Relaxed structures: GeBi2S2Te2

Hydrostatic pressure was applied to GeBi2S2Te2. The atoms and the lattice relaxed at each pressure.

GeBi2S2Te2 (Imm2), at 1.5 GPa, relaxed in PBE (VASP):
{"group": "Imm2", "cell": {"a": 5.722, "b": 6.097, "c": 11.88}, "sites": [["Bi", "2a", 0, 0, 0.5111], ["Bi", "2b", 0, 0.5, 0.7585], ["Ge", "2a", 0, 0, 0.0346], ["S", "2a", 0, 0, 0.2292], ["S", "2b", 0, 0.5, 0.9866], ["Te", "2a", 0, 0, 0.7534], ["Te", "2b", 0, 0.5, 0.4768]]}

GeBi2S2Te2 (Imm2), at 3 GPa, relaxed in PBE (VASP):
{"group": "Imm2", "cell": {"a": 5.681, "b": 6.036, "c": 11.65}, "sites": [["Bi", "2a", 0, 0, 0.5088], ["Bi", "2b", 0, 0.5, 0.7574], ["Ge", "2a", 0, 0, 0.0332], ["S", "2a", 0, 0, 0.2322], ["S", "2b", 0, 0.5, 0.9905], ["Te", "2a", 0, 0, 0.7556], ["Te", "2b", 0, 0.5, 0.4723]]}

GeBi2S2Te2 (Imm2), at 6 GPa, relaxed in PBE (VASP):
{"group": "Imm2", "cell": {"a": 5.609, "b": 5.936, "c": 11.342}, "sites": [["Bi", "2a", 0, 0, 0.506], ["Bi", "2b", 0, 0.5, 0.7556], ["Ge", "2a", 0, 0, 0.0312], ["S", "2a", 0, 0, 0.236], ["S", "2b", 0, 0.5, 0.9965], ["Te", "2a", 0, 0, 0.7586], ["Te", "2b", 0, 0.5, 0.4661]]}
